Relaxed structures: CoNi3O4

A uniaxial stress strained CoNi3O4 along [100]. Positive strain is tensile. Indices refer to the conventional cell of the ordered crystal (P2/m). On the cubic axes of the simpler crystal in which Co and Ni aren't told apart, [100] is of the type <211>. The atoms and the rest of the lattice relaxed, so that the only stress is the imposed one.

CoNi3O4 (P2/m), -1.5% uniaxial strain along [100], spin-polarized, relaxed in PBEsol (VASP):
{"group": "P2/m", "cell": {"a": 5.003, "b": 2.888, "c": 5.137, "beta": 109.04}, "sites": [["Co", "1b", 0, 0.5, 0], ["Ni", "1c", 0, 0, 0.5], ["Ni", "1d", 0.5, 0, 0], ["Ni", "1h", 0.5, 0.5, 0.5], ["O", "2m", 0.2505, 0, 0.2499], ["O", "2n", 0.2513, 0.5, 0.7492]]}

CoNi3O4 (P2/m), -0.75% uniaxial strain along [100], spin-polarized, relaxed in PBEsol (VASP):
{"group": "P2/m", "cell": {"a": 5.042, "b": 2.882, "c": 5.119, "beta": 109.06}, "sites": [["Co", "1b", 0, 0.5, 0], ["Ni", "1c", 0, 0, 0.5], ["Ni", "1d", 0.5, 0, 0], ["Ni", "1h", 0.5, 0.5, 0.5], ["O", "2m", 0.2504, 0, 0.2497], ["O", "2n", 0.2516, 0.5, 0.7492]]}

CoNi3O4 (P2/m), +0.75% uniaxial strain along [100], spin-polarized, relaxed in PBEsol (VASP):
{"group": "P2/m", "cell": {"a": 5.084, "b": 2.869, "c": 5.118, "beta": 109.13}, "sites": [["Co", "1b", 0, 0.5, 0], ["Ni", "1c", 0, 0, 0.5], ["Ni", "1d", 0.5, 0, 0], ["Ni", "1h", 0.5, 0.5, 0.5], ["O", "2m", 0.2494, 0, 0.2502], ["O", "2n", 0.251, 0.5, 0.7477]]}

CoNi3O4 (P2/m), +1.5% uniaxial strain along [100], spin-polarized, relaxed in PBEsol (VASP):
{"group": "P2/m", "cell": {"a": 5.067, "b": 2.863, "c": 5.156, "beta": 109.18}, "sites": [["Co", "1b", 0, 0.5, 0], ["Ni", "1c", 0, 0, 0.5], ["Ni", "1d", 0.5, 0, 0], ["Ni", "1h", 0.5, 0.5, 0.5], ["O", "2m", 0.2492, 0, 0.2501], ["O", "2n", 0.2511, 0.5, 0.7474]]}

CoNi3O4 (P2/m), +1.5% uniaxial strain along [100], other dimensions held, spin-polarized, relaxed in PBEsol (VASP):
{"group": "P2/m", "cell": {"a": 5.111, "b": 2.875, "c": 5.156, "beta": 109.35}, "sites": [["Co", "1b", 0, 0.5, 0], ["Ni", "1c", 0, 0, 0.5], ["Ni", "1d", 0.5, 0, 0], ["Ni", "1h", 0.5, 0.5, 0.5], ["O", "2m", 0.2492, 0, 0.2501], ["O", "2n", 0.2511, 0.5, 0.7478]]}
